Relaxed structures: ZnO2

In ZnO2, one O atom in 32 was replaced by P, As or Se. All runs used one cell of 48 atoms, in which the atoms and the lattice relaxed.

P substituting for O in ZnO2 (Pa-3), 1 in 32, spin-polarized, relaxed in r2SCAN:
{"group": "R3", "cell": {"a": 13.906, "c": 8.519}, "sites": [["O", "3a", 0, 0, 0.3928], ["O", "9b", 0.0003, 0.5, 0.5882], ["O", "9b", 0.0217, 0.3838, 0.1343], ["O", "9b", 0.0262, 0.887, 0.1359], ["O", "9b", 0.0295, 0.8054, 0.4655], ["O", "9b", 0.0534, 0.6963, 0.1937], ["O", "9b", 0.0548, 0.1965, 0.1965], ["O", "9b", 0.1386, 0.443, 0.1917], ["O", "9b", 0.141, 0.0283, 0.8724], ["O", "9b", 0.1663, 0.8327, 0.7477], ["O", "9b", 0.1897, 0.7239, 0.4797], ["P", "3a", 0, 0, 0.5846], ["Zn", "3a", 0, 0, 0.0022], ["Zn", "9b", 0.0003, 0.2503, 0.0009], ["Zn", "9b", 0.0011, 0.7498, 0.0014], ["Zn", "9b", 0.0885, 0.9109, 0.6725], ["Zn", "9b", 0.1668, 0.3352, 0.3321], ["Zn", "9b", 0.1689, 0.085, 0.3278]]}

P substituting for O in ZnO2 (Pa-3), 1 in 32, spin-polarized, relaxed in PBEsol:
{"group": "R3", "cell": {"a": 13.892, "c": 8.507}, "sites": [["O", "3a", 0, 0, 0.3928], ["O", "9b", 0.0002, 0.4999, 0.588], ["O", "9b", 0.0219, 0.3839, 0.1342], ["O", "9b", 0.0263, 0.8871, 0.1362], ["O", "9b", 0.0295, 0.8053, 0.4657], ["O", "9b", 0.0535, 0.6962, 0.1934], ["O", "9b", 0.0549, 0.1965, 0.1963], ["O", "9b", 0.1387, 0.4433, 0.1918], ["O", "9b", 0.141, 0.0286, 0.8722], ["O", "9b", 0.1663, 0.8328, 0.7479], ["O", "9b", 0.19, 0.724, 0.4796], ["P", "3a", 0, 0, 0.5862], ["Zn", "3a", 0, 0, 0.0021], ["Zn", "9b", 0.0004, 0.2503, 0.0007], ["Zn", "9b", 0.0012, 0.75, 0.0013], ["Zn", "9b", 0.0886, 0.9108, 0.6719], ["Zn", "9b", 0.1668, 0.3353, 0.3319], ["Zn", "9b", 0.1687, 0.0848, 0.3283]]}

P substituting for O in ZnO2 (Pa-3), 1 in 32, spin-polarized, relaxed in r2SCAN+D4:
{"group": "R3", "cell": {"a": 13.867, "c": 8.493}, "sites": [["O", "3a", 0, 0, 0.3923], ["O", "9b", 0.0002, 0.4999, 0.5884], ["O", "9b", 0.0215, 0.3837, 0.1342], ["O", "9b", 0.0262, 0.887, 0.1358], ["O", "9b", 0.0297, 0.8055, 0.4655], ["O", "9b", 0.0534, 0.6963, 0.1939], ["O", "9b", 0.0548, 0.1966, 0.1965], ["O", "9b", 0.1386, 0.4432, 0.1918], ["O", "9b", 0.1409, 0.0281, 0.8723], ["O", "9b", 0.1663, 0.8326, 0.7476], ["O", "9b", 0.1896, 0.7238, 0.4795], ["P", "3a", 0, 0, 0.5846], ["Zn", "3a", 0, 0, 0.0022], ["Zn", "9b", 0.0003, 0.2503, 0.0009], ["Zn", "9b", 0.0011, 0.7498, 0.0014], ["Zn", "9b", 0.0885, 0.9109, 0.6725], ["Zn", "9b", 0.1668, 0.3352, 0.332], ["Zn", "9b", 0.1688, 0.0849, 0.3279]]}

As substituting for O in ZnO2 (Pa-3), 1 in 32, spin-polarized, relaxed in r2SCAN:
{"group": "R3", "cell": {"a": 13.944, "c": 8.534}, "sites": [["As", "3a", 0, 0, 0.5949], ["O", "3a", 0, 0, 0.3839], ["O", "9b", 0.0209, 0.3833, 0.1342], ["O", "9b", 0.0271, 0.8868, 0.1339], ["O", "9b", 0.0301, 0.8053, 0.4658], ["O", "9b", 0.0532, 0.6961, 0.1938], ["O", "9b", 0.0555, 0.1975, 0.1956], ["O", "9b", 0.1376, 0.4431, 0.1922], ["O", "9b", 0.1413, 0.0289, 0.8726], ["O", "9b", 0.1675, 0.3354, 0.9227], ["O", "9b", 0.1681, 0.8308, 0.7494], ["O", "9b", 0.1893, 0.7243, 0.4801], ["Zn", "3a", 0, 0, 0.0026], ["Zn", "9b", 0.0014, 0.2506, 0.0007], ["Zn", "9b", 0.0024, 0.7505, 0.0011], ["Zn", "9b", 0.0921, 0.9074, 0.672], ["Zn", "9b", 0.1663, 0.0835, 0.3274], ["Zn", "9b", 0.1669, 0.3357, 0.3314]]}

As substituting for O in ZnO2 (Pa-3), 1 in 32, spin-polarized, relaxed in PBEsol:
{"group": "R3", "cell": {"a": 13.93, "c": 8.523}, "sites": [["As", "3a", 0, 0, 0.597], ["O", "3a", 0, 0, 0.3839], ["O", "9b", 0.0211, 0.3834, 0.134], ["O", "9b", 0.0273, 0.8869, 0.1342], ["O", "9b", 0.0301, 0.8052, 0.4659], ["O", "9b", 0.0532, 0.6959, 0.1933], ["O", "9b", 0.0556, 0.1975, 0.1954], ["O", "9b", 0.1377, 0.4435, 0.1923], ["O", "9b", 0.1412, 0.0292, 0.8725], ["O", "9b", 0.1676, 0.3357, 0.9226], ["O", "9b", 0.1682, 0.8307, 0.7496], ["O", "9b", 0.1894, 0.7244, 0.4803], ["Zn", "3a", 0, 0, 0.0027], ["Zn", "9b", 0.0016, 0.2506, 0.0004], ["Zn", "9b", 0.0026, 0.7507, 0.001], ["Zn", "9b", 0.0923, 0.9073, 0.6715], ["Zn", "9b", 0.166, 0.0832, 0.3282], ["Zn", "9b", 0.1669, 0.3358, 0.3311]]}

As substituting for O in ZnO2 (Pa-3), 1 in 32, spin-polarized, relaxed in r2SCAN+D4:
{"group": "R3", "cell": {"a": 13.904, "c": 8.508}, "sites": [["As", "3a", 0, 0, 0.5947], ["O", "3a", 0, 0, 0.3832], ["O", "9b", 0.0208, 0.3833, 0.1341], ["O", "9b", 0.0271, 0.8867, 0.1338], ["O", "9b", 0.0302, 0.8054, 0.4658], ["O", "9b", 0.0532, 0.6961, 0.194], ["O", "9b", 0.0555, 0.1976, 0.1957], ["O", "9b", 0.1377, 0.4433, 0.1923], ["O", "9b", 0.1411, 0.0287, 0.8725], ["O", "9b", 0.1675, 0.3354, 0.923], ["O", "9b", 0.1682, 0.8306, 0.7493], ["O", "9b", 0.1892, 0.7242, 0.4799], ["Zn", "3a", 0, 0, 0.0027], ["Zn", "9b", 0.0014, 0.2506, 0.0007], ["Zn", "9b", 0.0024, 0.7505, 0.0011], ["Zn", "9b", 0.0922, 0.9074, 0.6722], ["Zn", "9b", 0.1663, 0.0835, 0.3275], ["Zn", "9b", 0.1669, 0.3357, 0.3313]]}

Se substituting for O in ZnO2 (Pa-3), 1 in 32, relaxed in r2SCAN:
{"group": "R3", "cell": {"a": 13.952, "c": 8.517}, "sites": [["O", "3a", 0, 0, 0.3847], ["O", "9b", 0.0212, 0.3836, 0.1343], ["O", "9b", 0.027, 0.8872, 0.1346], ["O", "9b", 0.03, 0.8056, 0.4661], ["O", "9b", 0.0534, 0.6961, 0.194], ["O", "9b", 0.0553, 0.1973, 0.1959], ["O", "9b", 0.1373, 0.4432, 0.1931], ["O", "9b", 0.1405, 0.0285, 0.8707], ["O", "9b", 0.1673, 0.3352, 0.9232], ["O", "9b", 0.1687, 0.8301, 0.7495], ["O", "9b", 0.1891, 0.7238, 0.4787], ["Se", "3a", 0, 0, 0.5973], ["Zn", "3a", 0, 0, 0.0026], ["Zn", "9b", 0.0015, 0.2501, 0.0003], ["Zn", "9b", 0.0024, 0.7508, 0.0009], ["Zn", "9b", 0.0928, 0.9066, 0.6711], ["Zn", "9b", 0.1669, 0.3355, 0.3315], ["Zn", "9b", 0.1674, 0.084, 0.3281]]}

Se substituting for O in ZnO2 (Pa-3), 1 in 32, relaxed in PBEsol:
{"group": "R3", "cell": {"a": 13.939, "c": 8.505}, "sites": [["O", "3a", 0, 0, 0.3854], ["O", "9b", 0.0215, 0.3837, 0.1341], ["O", "9b", 0.0271, 0.8873, 0.1348], ["O", "9b", 0.0299, 0.8054, 0.4662], ["O", "9b", 0.0534, 0.6961, 0.1936], ["O", "9b", 0.0554, 0.1972, 0.1957], ["O", "9b", 0.1373, 0.4434, 0.1933], ["O", "9b", 0.1404, 0.0289, 0.8703], ["O", "9b", 0.1674, 0.3354, 0.9231], ["O", "9b", 0.1689, 0.8301, 0.7497], ["O", "9b", 0.1891, 0.7239, 0.4786], ["Se", "3a", 0, 0, 0.5996], ["Zn", "3a", 0, 0, 0.0026], ["Zn", "9b", 0.0016, 0.2501, 0], ["Zn", "9b", 0.0025, 0.7509, 0.0007], ["Zn", "9b", 0.0929, 0.9063, 0.6707], ["Zn", "9b", 0.1669, 0.3355, 0.3312], ["Zn", "9b", 0.1672, 0.0837, 0.3289]]}

Se substituting for O in ZnO2 (Pa-3), 1 in 32, relaxed in r2SCAN+D4:
{"group": "R3", "cell": {"a": 13.912, "c": 8.491}, "sites": [["O", "3a", 0, 0, 0.3843], ["O", "9b", 0.0211, 0.3835, 0.1342], ["O", "9b", 0.0269, 0.8871, 0.1345], ["O", "9b", 0.0301, 0.8057, 0.466], ["O", "9b", 0.0533, 0.6962, 0.1942], ["O", "9b", 0.0552, 0.1973, 0.196], ["O", "9b", 0.1374, 0.4434, 0.1931], ["O", "9b", 0.1403, 0.0284, 0.8705], ["O", "9b", 0.1673, 0.3352, 0.9234], ["O", "9b", 0.1689, 0.83, 0.7494], ["O", "9b", 0.189, 0.7236, 0.4784], ["Se", "3a", 0, 0, 0.5972], ["Zn", "3a", 0, 0, 0.0027], ["Zn", "9b", 0.0015, 0.2501, 0.0003], ["Zn", "9b", 0.0024, 0.7508, 0.0009], ["Zn", "9b", 0.0929, 0.9066, 0.6713], ["Zn", "9b", 0.1669, 0.3355, 0.3314], ["Zn", "9b", 0.1674, 0.084, 0.3283]]}

Se substituting for O in ZnO2 (Pa-3), 1 in 32, relaxed in HSE06:
{"group": "R3", "cell": {"a": 13.988, "c": 8.544}, "sites": [["O", "3a", 0, 0, 0.3868], ["O", "9b", 0.0228, 0.3843, 0.1351], ["O", "9b", 0.0282, 0.8878, 0.1354], ["O", "9b", 0.0292, 0.8043, 0.467], ["O", "9b", 0.0539, 0.6954, 0.1931], ["O", "9b", 0.0559, 0.1965, 0.1951], ["O", "9b", 0.1361, 0.4423, 0.1923], ["O", "9b", 0.1413, 0.0299, 0.8701], ["O", "9b", 0.1674, 0.3352, 0.9209], ["O", "9b", 0.1686, 0.8305, 0.7514], ["O", "9b", 0.1903, 0.7245, 0.4795], ["Se", "3a", 0, 0, 0.5967], ["Zn", "3a", 0, 0, 0.0021], ["Zn", "9b", 0.0015, 0.2501, 0.0004], ["Zn", "9b", 0.0023, 0.7509, 0.0009], ["Zn", "9b", 0.093, 0.9067, 0.6709], ["Zn", "9b", 0.167, 0.3354, 0.3316], ["Zn", "9b", 0.1674, 0.0839, 0.3279]]}
